Relaxed structures: Bi2RuFeO6

Shear strain was applied to Bi2RuFeO6 between [1-100] and [0001]. The strain is the decrease of the right angle between them, in hundredths of a radian. Only the atoms relaxed in the strained cells.

Bi2RuFeO6 (R3), +2.25% shear strain between [1-100] and [0001], spin-polarized, relaxed in PBEsol (VASP):
10
Lattice="1.6716 4.4485 -2.8089 -3.1936 4.3937 0 1.6716 4.4485 2.8089" pbc="T T T"
O 0.156 6.035 -2.331
O 1.258 8.294 -1.104
O -1.447 8.29 -0.447
Fe 0.04 2.98 0
Bi 0.077 6.485 -0.009
Ru 0.103 9.532 -0.001
Bi 0.154 13.168 0.003
O -2.007 5.996 1.061
O 2.032 6.057 1.269
O 0.479 8.308 1.56

Bi2RuFeO6 (R3), +4.5% shear strain between [1-100] and [0001], spin-polarized, relaxed in PBEsol (VASP):
10
Lattice="1.7214 4.4667 -2.8089 -3.1438 4.3573 0 1.7214 4.4667 2.8089" pbc="T T T"
O 0.202 6.038 -2.333
O 1.353 8.288 -1.1
O -1.355 8.286 -0.444
Fe 0.082 2.981 -0.001
Bi 0.157 6.484 -0.018
Ru 0.206 9.533 -0.003
Bi 0.308 13.168 0.005
O -1.94 5.964 1.052
O 2.101 6.084 1.281
O 0.577 8.316 1.561

Bi2RuFeO6 (R3), +6.75% shear strain between [1-100] and [0001], spin-polarized, relaxed in PBEsol (VASP):
10
Lattice="1.7713 4.485 -2.8089 -3.094 4.3208 0 1.7713 4.485 2.8089" pbc="T T T"
O 0.246 6.045 -2.336
O 1.447 8.277 -1.092
O -1.263 8.282 -0.439
Fe 0.125 2.985 -0.002
Bi 0.239 6.482 -0.029
Ru 0.308 9.534 -0.004
Bi 0.465 13.17 0.006
O -1.875 5.927 1.04
O 2.168 6.112 1.292
O 0.676 8.329 1.564
